Relaxed structures: Na3Y3Se5S

Hydrostatic pressure was applied to Na3Y3Se5S. The atoms and the lattice relaxed at each pressure.

Na3Y3Se5S (Cm), at 1 GPa, relaxed in r2SCAN:
{"group": "Cm", "cell": {"a": 7.069, "b": 12.244, "c": 7.202, "beta": 109.11}, "sites": [["Na", "2a", 0.1592, 0.5, 0.0021], ["Na", "4b", 0.1715, 0.1627, 0.0025], ["S", "2a", 0.4268, 0, 0.2797], ["Se", "2a", 0.413, 0.5, 0.7337], ["Se", "4b", 0.4104, 0.1677, 0.7337], ["Se", "4b", 0.4204, 0.3333, 0.2616], ["Y", "2a", 0.17, 0, 0.4958], ["Y", "4b", 0.1632, 0.3357, 0.4966]]}

Na3Y3Se5S (Cm), at 1 GPa, relaxed in PBEsol:
{"group": "Cm", "cell": {"a": 6.994, "b": 12.112, "c": 7.159, "beta": 109.01}, "sites": [["Na", "2a", 0.1585, 0.5, 0.002], ["Na", "4b", 0.172, 0.1623, 0.0029], ["S", "2a", 0.4269, 0, 0.2804], ["Se", "2a", 0.4128, 0.5, 0.7333], ["Se", "4b", 0.4103, 0.168, 0.7333], ["Se", "4b", 0.4205, 0.3333, 0.2617], ["Y", "2a", 0.1701, 0, 0.496], ["Y", "4b", 0.163, 0.3357, 0.4962]]}

Na3Y3Se5S (Cm), at 2 GPa, relaxed in r2SCAN:
{"group": "Cm", "cell": {"a": 7.032, "b": 12.18, "c": 7.133, "beta": 109.2}, "sites": [["Na", "2a", 0.1746, 0.5, 0.9978], ["Na", "4b", 0.1615, 0.1624, 0.9973], ["S", "2a", 0.4075, 0.5, 0.7228], ["Se", "2a", 0.4198, 0, 0.2641], ["Se", "4b", 0.4136, 0.1667, 0.7406], ["Se", "4b", 0.4221, 0.3322, 0.2641], ["Y", "2a", 0.1635, 0, 0.5041], ["Y", "4b", 0.1701, 0.3356, 0.5036]]}

Na3Y3Se5S (Cm), at 2 GPa, relaxed in PBEsol:
{"group": "Cm", "cell": {"a": 6.957, "b": 12.049, "c": 7.089, "beta": 109.11}, "sites": [["Na", "2a", 0.1754, 0.5, 0.9979], ["Na", "4b", 0.161, 0.162, 0.9969], ["S", "2a", 0.4074, 0.5, 0.7221], ["Se", "2a", 0.42, 0, 0.2644], ["Se", "4b", 0.4136, 0.1666, 0.7406], ["Se", "4b", 0.4221, 0.3319, 0.2644], ["Y", "2a", 0.1633, 0, 0.5038], ["Y", "4b", 0.1703, 0.3356, 0.504]]}

Na3Y3Se5S (Cm), at 4 GPa, relaxed in r2SCAN:
{"group": "Cm", "cell": {"a": 6.967, "b": 12.067, "c": 7.015, "beta": 109.34}, "sites": [["Na", "2a", 0.1753, 0.5, 0.9977], ["Na", "4b", 0.161, 0.162, 0.997], ["S", "2a", 0.409, 0.5, 0.7269], ["Se", "2a", 0.419, 0, 0.2604], ["Se", "4b", 0.4148, 0.1666, 0.7444], ["Se", "4b", 0.4206, 0.332, 0.2604], ["Y", "2a", 0.1636, 0, 0.5038], ["Y", "4b", 0.1701, 0.3355, 0.5038]]}

Na3Y3Se5S (Cm), at 4 GPa, relaxed in PBEsol:
{"group": "Cm", "cell": {"a": 6.893, "b": 11.938, "c": 6.969, "beta": 109.26}, "sites": [["Na", "2a", 0.1761, 0.5, 0.9978], ["Na", "4b", 0.1604, 0.1616, 0.9966], ["S", "2a", 0.4089, 0.5, 0.7263], ["Se", "2a", 0.4193, 0, 0.2605], ["Se", "4b", 0.4148, 0.1665, 0.7446], ["Se", "4b", 0.4205, 0.3317, 0.2605], ["Y", "2a", 0.1635, 0, 0.5035], ["Y", "4b", 0.1703, 0.3355, 0.5043]]}
